Computed properties of PtSnO (Pca21)

PtSnO was derived from PtGeS (Pca21) by replacing S by O, then replacing Ge by Sn.

Structure relaxed by HSE06 in the program VASP. Also run on that structure: LAK (VASP). Relaxed separately: r2SCAN (VASP) and the machine-learned potential MACE-MPA-0.

Computing times, on virtual CPUs of a shared Intel Xeon server
Method | k-points | One run
HSE06 (VASP) | 3×3×3 | 10 min on 16 CPUs
r2SCAN (VASP) | 4×4×4 | 2.9 min on 2 CPUs
LAK (VASP) | 4×4×4 | 5.9 min on 2 CPUs
TASK (VASP) | 4×4×4 | 15 min on 2 CPUs
MACE-MPA-0 | n/a | under 1 s on 1 CPU
One run is the wall time to compute the 12-atom cell from scratch, at fixed geometry with those k-points, plus any analysis of its bands, orbitals and charges, which differs between methods. Semilocal runs correct the energies, forces and stresses of HSE06 (VASP) for a coarse k-mesh, and a single run's time leaves them out.

Spin-orbit coupling is left out of the properties listed below, though the crystal holds Pt. The HSE06 k-mesh is coarse, which can put its gap about 0.1 eV off.

The crystal is orthorhombic (Pca21). Its primitive cell in POSCAR format:
PtSnO
1.0
5.7646 0 0
0 5.7947 0
0 0 5.7518
O Sn Pt
4 4 4
Direct
0.1068 0.6288 0.0969
0.8932 0.3712 0.5969
0.3932 0.6288 0.5969
0.6068 0.3712 0.0969
0.0938 0.1532 0.4071
0.9062 0.8468 0.9071
0.4062 0.1532 0.9071
0.5938 0.8468 0.4071
0.987 0.2763 0.9937
0.013 0.7237 0.4937
0.513 0.2763 0.4937
0.487 0.7237 0.9937

At 0 K, MACE-MPA-0 finds no imaginary vibration at the zone centre.

Property | Method and value
Band gap (eV) | HSE06 gives 1.35, r2SCAN gives 0.88, LAK gives 1.13
Formation energy (eV/atom) | HSE06 gives −0.695, r2SCAN gives −0.762, MACE-MPA-0 gives −0.689
Volume per atom (Å³) | HSE06 gives 16.01, r2SCAN gives 16.24, MACE-MPA-0 gives 16.58
Bulk modulus (GPa) | MACE-MPA-0 gives 122
Harmonic-mean electron mass (m_e) | r2SCAN gives 0.265
Harmonic-mean hole mass (m_e) | r2SCAN gives 1.11

In HSE06 the gap is indirect; the valence edge is mainly O p and Pt d.